Relaxed structures: Hf2GeSiO8

In Hf2GeSiO8, one Si atom in 5 was replaced by Al, Ga or Sb. All runs used one cell of 60 atoms, in which the atoms and the lattice relaxed.

Sb substituting for Si in Hf2GeSiO8 (I-4), 1 in 5, relaxed in PBE:
{"group": "I-4", "cell": {"a": 10.913, "c": 10.636}, "sites": [["Ge", "2d", 0, 0.5, 0.75], ["Ge", "8g", 0.1011, 0.8008, 0.2511], ["Hf", "2b", 0, 0, 0.5], ["Hf", "2c", 0, 0.5, 0.25], ["Hf", "8g", 0.0986, 0.7974, 0.7497], ["Hf", "8g", 0.1014, 0.3086, 0.9984], ["O", "8g", 0.0126, 0.1619, 0.9132], ["O", "8g", 0.0132, 0.6404, 0.8313], ["O", "8g", 0.0311, 0.6861, 0.5777], ["O", "8g", 0.0401, 0.1796, 0.1642], ["O", "8g", 0.055, 0.1113, 0.6685], ["O", "8g", 0.0667, 0.6145, 0.0775], ["O", "8g", 0.0829, 0.1666, 0.4208], ["O", "8g", 0.0885, 0.6548, 0.3279], ["O", "8g", 0.2138, 0.2454, 0.829], ["O", "8g", 0.2196, 0.7342, 0.9235], ["Sb", "2a", 0, 0, 0], ["Si", "8g", 0.1022, 0.2988, 0.4991]]}
